Crystal record: Sc4Ga3N7 (R-3m)

This crystal was derived from Sc4In3N7 (R-3m; itself made from ScN by substitution) by replacing In by Ga.

How was it computed?
The DFT code relaxed the cell in r2SCAN, with the DFT code's soft PAW datasets, plane waves to 500 eV, Gaussian smearing of 0.02 eV. That geometry also served for the hybrid HSE06. A copy was also relaxed with PBEsol.

Computing times, on virtual CPUs of a shared AMD EPYC server
Method | k-points | One run
r2SCAN | 9×9×9 | 1.8 min on 1 CPU
PBEsol | 9×9×9 | 56 s on 1 CPU
DD-PBE0+SOC | 5×5×5 | 2.4 min on 8 CPUs
HSE06 | 5×5×5 | 57 s on 2 CPUs
One run is the wall time to compute the 14-atom cell from scratch, at fixed geometry with those k-points, plus any analysis of its bands, orbitals and charges, which differs between methods. One run of DD-PBE0+SOC leaves out the run for its permittivity. Semilocal runs correct the energies, forces and stresses of HSE06 for a coarse k-mesh, and a single run's time leaves them out.

A machine-learned potential finds that this structure, once disturbed, distorts and gains at least 35 meV per atom. The HSE06 k-mesh is coarse, which can put its gap about 0.05 eV off.

Where are the atoms?
The crystal is trigonal, R-3m (No. 166, hexagonal axes), with a = 3.107 Å, c = 52.877 Å. Its sites are N 6c (0, 0, 0.2163), 3b (0, 0, 1/2), 6c (0, 0, 0.0679), 6c (0, 0, 0.3561); Sc 6c (0, 0, 0.4255), 6c (0, 0, 0.1419); Ga 6c (0, 0, 0.2877), 3a (0, 0, 0). Sc has 6 N at 2.21 to 2.22 Å; Ga has 6 N at 2.15 to 2.16 Å.

What is known of its stability?
At 0 K, PBEsol finds no imaginary vibration at the zone centre, though the machine-learned potential PET-OMat-S finds it unstable, with imaginary vibration at the zone centre (down to 83i cm⁻¹).

What does the calculation predict?
Band gap (eV): r2SCAN gives 0.76, HSE06 gives 1.40, PBEsol gives 0.31
Formation energy (eV/atom): r2SCAN gives −1.301, PBEsol gives −1.228
Volume per atom (Å³): r2SCAN gives 10.53, PBEsol gives 10.41
Bulk modulus (GPa): PBEsol gives 216
Harmonic-mean electron mass (m_e): r2SCAN gives 0.355, HSE06 gives 0.360, PBEsol gives 0.293
Harmonic-mean hole mass (m_e): r2SCAN gives 0.59, HSE06 gives 0.59, PBEsol gives 0.55

In r2SCAN the gap is indirect; the valence edge is mainly N p; the conduction edge is mainly Sc d.